Relaxed structures: NaMnO2

Biaxial strain was applied to NaMnO2 in the (001) plane. Positive strain is tensile. The atoms and the rest of the lattice relaxed, so that the only stress is the imposed one.

NaMnO2 (P-1), -1% biaxial strain in the (001) plane, spin-polarized, relaxed in PBEsol (VASP):
{"group": "P-1", "cell": {"a": 2.803, "b": 3.145, "c": 5.538, "alpha": 78.44, "beta": 75.51, "gamma": 63.63}, "sites": [["Mn", "1a", 0, 0, 0], ["Na", "1h", 0.5, 0.5, 0.5], ["O", "2i", 0.2957, 0.1996, 0.2062]]}

NaMnO2 (P-1), -2% biaxial strain in the (001) plane, spin-polarized, relaxed in PBEsol (VASP):
{"group": "P-1", "cell": {"a": 2.775, "b": 3.114, "c": 5.565, "alpha": 78.41, "beta": 75.73, "gamma": 63.63}, "sites": [["Mn", "1a", 0, 0, 0], ["Na", "1h", 0.5, 0.5, 0.5], ["O", "2i", 0.295, 0.2004, 0.2069]]}

NaMnO2 (P-1), -3% biaxial strain in the (001) plane, spin-polarized, relaxed in PBEsol (VASP):
{"group": "P-1", "cell": {"a": 2.746, "b": 3.082, "c": 5.593, "alpha": 78.39, "beta": 75.94, "gamma": 63.63}, "sites": [["Mn", "1a", 0, 0, 0], ["Na", "1h", 0.5, 0.5, 0.5], ["O", "2i", 0.2943, 0.2011, 0.2076]]}

NaMnO2 (P-1), -3% biaxial strain in the (001) plane, other dimensions held, spin-polarized, relaxed in PBEsol (VASP):
{"group": "P-1", "cell": {"a": 2.746, "b": 3.082, "c": 5.5, "alpha": 78.79, "beta": 75.71, "gamma": 63.63}, "sites": [["Mn", "1a", 0, 0, 0], ["Na", "1h", 0.5, 0.5, 0.5], ["O", "2i", 0.2914, 0.2051, 0.2095]]}
